Relaxed structures: Cs3MnCl5

In Cs3MnCl5, every Cs atom was replaced by Na, K, Rb or Tl. Each began in the structure of Cs3MnCl5, and the atoms and the lattice relaxed within its symmetry.

Na3MnCl5 (I4/mcm), spin-polarized, unstable to distortion according to a learned potential, relaxed in PBEsol:
{"group": "I4/mcm", "cell": {"a": 7.611, "c": 14.334}, "sites": [["Cl", "4c", 0, 0, 0], ["Cl", "16l", 0.1638, 0.3362, 0.1472], ["Mn", "4b", 0, 0.5, 0.25], ["Na", "4a", 0, 0, 0.25], ["Na", "8h", 0.172, 0.328, 0.5]]}

Na3MnCl5 (I4/mcm), spin-polarized, unstable to distortion according to a learned potential, relaxed in r2SCAN+rVV10:
{"group": "I4/mcm", "cell": {"a": 7.536, "c": 14.492}, "sites": [["Cl", "4c", 0, 0, 0], ["Cl", "16l", 0.1669, 0.3331, 0.1467], ["Mn", "4b", 0, 0.5, 0.25], ["Na", "4a", 0, 0, 0.25], ["Na", "8h", 0.1708, 0.3292, 0.5]]}

Na3MnCl5 (I4/mcm), spin-polarized, unstable to distortion according to a learned potential, relaxed in HSE06:
{"group": "I4/mcm", "cell": {"a": 7.705, "c": 15.091}, "sites": [["Cl", "4c", 0, 0, 0], ["Cl", "16l", 0.1662, 0.3338, 0.1508], ["Mn", "4b", 0, 0.5, 0.25], ["Na", "4a", 0, 0, 0.25], ["Na", "8h", 0.1912, 0.3088, 0.5]]}

Na3MnCl5 (I4/mcm), spin-polarized, unstable to distortion according to a learned potential, relaxed in HISS:
{"group": "I4/mcm", "cell": {"a": 7.642, "c": 15.031}, "sites": [["Cl", "4c", 0, 0, 0], ["Cl", "16l", 0.1677, 0.3323, 0.1505], ["Mn", "4b", 0, 0.5, 0.25], ["Na", "4a", 0, 0, 0.25], ["Na", "8h", 0.1885, 0.3115, 0.5]]}

K3MnCl5 (I4/mcm), spin-polarized, relaxed in PBEsol:
{"group": "I4/mcm", "cell": {"a": 8.382, "c": 14.076}, "sites": [["Cl", "4c", 0, 0, 0], ["Cl", "16l", 0.1517, 0.3483, 0.1483], ["K", "4a", 0, 0, 0.25], ["K", "8h", 0.1609, 0.3391, 0.5], ["Mn", "4b", 0, 0.5, 0.25]]}

K3MnCl5 (I4/mcm), spin-polarized, relaxed in r2SCAN+rVV10:
{"group": "I4/mcm", "cell": {"a": 8.276, "c": 14.234}, "sites": [["Cl", "4c", 0, 0, 0], ["Cl", "16l", 0.1551, 0.3449, 0.1479], ["K", "4a", 0, 0, 0.25], ["K", "8h", 0.1569, 0.3431, 0.5], ["Mn", "4b", 0, 0.5, 0.25]]}

K3MnCl5 (I4/mcm), spin-polarized, relaxed in HSE06:
{"group": "I4/mcm", "cell": {"a": 8.566, "c": 14.514}, "sites": [["Cl", "4c", 0, 0, 0], ["Cl", "16l", 0.1506, 0.3494, 0.1485], ["K", "4a", 0, 0, 0.25], ["K", "8h", 0.1648, 0.3352, 0.5], ["Mn", "4b", 0, 0.5, 0.25]]}

K3MnCl5 (I4/mcm), spin-polarized, relaxed in HISS:
{"group": "I4/mcm", "cell": {"a": 8.483, "c": 14.498}, "sites": [["Cl", "4c", 0, 0, 0], ["Cl", "16l", 0.1519, 0.3481, 0.1482], ["K", "4a", 0, 0, 0.25], ["K", "8h", 0.1639, 0.3361, 0.5], ["Mn", "4b", 0, 0.5, 0.25]]}

Rb3MnCl5 (I4/mcm), spin-polarized, relaxed in PBEsol:
{"group": "I4/mcm", "cell": {"a": 8.72, "c": 14.257}, "sites": [["Cl", "4c", 0, 0, 0], ["Cl", "16l", 0.1477, 0.3523, 0.1512], ["Mn", "4b", 0, 0.5, 0.25], ["Rb", "4a", 0, 0, 0.25], ["Rb", "8h", 0.1612, 0.3388, 0.5]]}

Rb3MnCl5 (I4/mcm), spin-polarized, relaxed in r2SCAN+rVV10:
{"group": "I4/mcm", "cell": {"a": 8.623, "c": 14.42}, "sites": [["Cl", "4c", 0, 0, 0], ["Cl", "16l", 0.1512, 0.3488, 0.1511], ["Mn", "4b", 0, 0.5, 0.25], ["Rb", "4a", 0, 0, 0.25], ["Rb", "8h", 0.1571, 0.3429, 0.5]]}

Rb3MnCl5 (I4/mcm), spin-polarized, relaxed in HSE06:
{"group": "I4/mcm", "cell": {"a": 8.931, "c": 14.701}, "sites": [["Cl", "4c", 0, 0, 0], ["Cl", "16l", 0.1461, 0.3539, 0.1511], ["Mn", "4b", 0, 0.5, 0.25], ["Rb", "4a", 0, 0, 0.25], ["Rb", "8h", 0.1649, 0.3351, 0.5]]}

Rb3MnCl5 (I4/mcm), spin-polarized, relaxed in HISS:
{"group": "I4/mcm", "cell": {"a": 8.837, "c": 14.668}, "sites": [["Cl", "4c", 0, 0, 0], ["Cl", "16l", 0.1475, 0.3525, 0.1507], ["Mn", "4b", 0, 0.5, 0.25], ["Rb", "4a", 0, 0, 0.25], ["Rb", "8h", 0.1638, 0.3362, 0.5]]}

Tl3MnCl5 (I4/mcm), spin-polarized, relaxed in PBEsol (doubtful: two programs disagree under PBEsol):
{"group": "I4/mcm", "cell": {"a": 8.177, "c": 14.667}, "sites": [["Cl", "4c", 0, 0, 0], ["Cl", "16l", 0.1579, 0.3421, 0.1536], ["Mn", "4b", 0, 0.5, 0.25], ["Tl", "4a", 0, 0, 0.25], ["Tl", "8h", 0.1562, 0.3438, 0.5]]}

Tl3MnCl5 (I4/mcm), spin-polarized, relaxed in r2SCAN+rVV10:
{"group": "I4/mcm", "cell": {"a": 8.19, "c": 14.816}, "sites": [["Cl", "4c", 0, 0, 0], ["Cl", "16l", 0.1597, 0.3403, 0.1534], ["Mn", "4b", 0, 0.5, 0.25], ["Tl", "4a", 0, 0, 0.25], ["Tl", "8h", 0.1546, 0.3454, 0.5]]}

Tl3MnCl5 (I4/mcm), spin-polarized, relaxed in HSE06:
{"group": "I4/mcm", "cell": {"a": 8.518, "c": 15.133}, "sites": [["Cl", "4c", 0, 0, 0], ["Cl", "16l", 0.1542, 0.3458, 0.154], ["Mn", "4b", 0, 0.5, 0.25], ["Tl", "4a", 0, 0, 0.25], ["Tl", "8h", 0.1655, 0.3345, 0.5]]}

Tl3MnCl5 (I4/mcm), spin-polarized, relaxed in HISS:
{"group": "I4/mcm", "cell": {"a": 8.375, "c": 15.095}, "sites": [["Cl", "4c", 0, 0, 0], ["Cl", "16l", 0.1569, 0.3431, 0.1536], ["Mn", "4b", 0, 0.5, 0.25], ["Tl", "4a", 0, 0, 0.25], ["Tl", "8h", 0.1617, 0.3383, 0.5]]}

Rb3MnCl5 (I4/mcm), held on the lattice of Cs3MnCl5, spin-polarized, relaxed in r2SCAN:
{"group": "I4/mcm", "cell": {"a": 9.242, "c": 14.871}, "sites": [["Cl", "4c", 0, 0, 0], ["Cl", "16l", 0.1411, 0.3589, 0.1514], ["Mn", "4b", 0, 0.5, 0.25], ["Rb", "4a", 0, 0, 0.25], ["Rb", "8h", 0.1694, 0.3306, 0.5]]}

Rb3MnCl5 (I4/mcm), held on the lattice of Cs3MnCl5, spin-polarized, relaxed in PBEsol:
{"group": "I4/mcm", "cell": {"a": 9.118, "c": 14.568}, "sites": [["Cl", "4c", 0, 0, 0], ["Cl", "16l", 0.1411, 0.3589, 0.1513], ["Mn", "4b", 0, 0.5, 0.25], ["Rb", "4a", 0, 0, 0.25], ["Rb", "8h", 0.169, 0.331, 0.5]]}

Rb3MnCl5 (I4/mcm), held on the lattice of Cs3MnCl5, spin-polarized, relaxed in r2SCAN+rVV10:
{"group": "I4/mcm", "cell": {"a": 9.07, "c": 14.722}, "sites": [["Cl", "4c", 0, 0, 0], ["Cl", "16l", 0.1438, 0.3562, 0.1511], ["Mn", "4b", 0, 0.5, 0.25], ["Rb", "4a", 0, 0, 0.25], ["Rb", "8h", 0.1656, 0.3344, 0.5]]}

Rb3MnCl5 (I4/mcm), held on the lattice of Cs3MnCl5, spin-polarized, relaxed in HSE06:
{"group": "I4/mcm", "cell": {"a": 9.377, "c": 15.045}, "sites": [["Cl", "4c", 0, 0, 0], ["Cl", "16l", 0.1395, 0.3605, 0.1518], ["Mn", "4b", 0, 0.5, 0.25], ["Rb", "4a", 0, 0, 0.25], ["Rb", "8h", 0.1741, 0.3259, 0.5]]}

Rb3MnCl5 (I4/mcm), held on the lattice of Cs3MnCl5, spin-polarized, relaxed in HISS:
{"group": "I4/mcm", "cell": {"a": 9.276, "c": 14.982}, "sites": [["Cl", "4c", 0, 0, 0], ["Cl", "16l", 0.1408, 0.3592, 0.1513], ["Mn", "4b", 0, 0.5, 0.25], ["Rb", "4a", 0, 0, 0.25], ["Rb", "8h", 0.1733, 0.3267, 0.5]]}
